Crystal record: BaIn6Al2 (P4/mmm)

BaIn6Al2 was built from BaIn6Ga2 (P4/mmm) by replacing Ga by Al.

Structure relaxed by PBEsol in our DFT code. Relaxed separately: the hybrid HSE06 (our DFT code), the machine-learned potential MACE-MPA-0 and r2SCAN (our DFT code).

Computing times, on virtual CPUs of a shared AMD EPYC server
Method | k-points | One run
PBEsol (our DFT code) | 7×7×3 | 21 s on 1 CPU
r2SCAN (our DFT code) | 7×7×3 | 24 s on 1 CPU
MS-B86bl (VASP) | 7×7×3 | not given
HSE06 (our DFT code) | 7×7×3 | 36 s on 6 CPUs
MACE-MPA-0 | n/a | under 1 s on 1 CPU
One run is the wall time to compute the 9-atom cell from scratch, at fixed geometry with those k-points, plus any analysis of its bands, orbitals and charges, which differs between methods.

A machine-learned potential finds that this structure, once disturbed, distorts and gains at least 7 meV per atom. PBEsol: This metal's shear constants change too much with the k-mesh or smearing to give. HSE06 tends to make a metal's bands too wide and its moments too large, so a GGA is often nearer to measurement. The density of states is a broadened average over interpolated bands, and can be 20% or more from the value at the Fermi level itself.

data_BaIn6Al2
_symmetry_space_group_name_H-M 'P4/mmm'
_symmetry_Int_Tables_number 123
_cell_length_a 4.648
_cell_length_b 4.648
_cell_length_c 10.765
_cell_angle_alpha 90
_cell_angle_beta 90
_cell_angle_gamma 90
loop_
_atom_site_label
_atom_site_fract_x
_atom_site_fract_y
_atom_site_fract_z
Al1 0.5 0.5 0.1214
In1 0 0 0.5
In2 0.5 0.5 0.5
In3 0 0.5 0.2761
Ba1 0 0 0

At 0 K, MACE-MPA-0 finds no imaginary vibration in a supercell of 36 atoms.

Method | Formation energy (eV/atom) | Volume per atom (Å³) | Bulk modulus (GPa) | Density of states within 0.4 eV of E_F (states/eV per atom)
PBEsol | −0.106 | 25.84 | 43 | 0.52
HSE06 | −0.117 | 26.81 | 39 | 0.45
MACE-MPA-0 | −0.098 | 27.23 | 35 | n/a
r2SCAN | −0.130 | 26.66 | n/a | 0.50

It has no band gap in PBEsol, and the states at the Fermi level are mainly In p and In s. It has none in HSE06 either.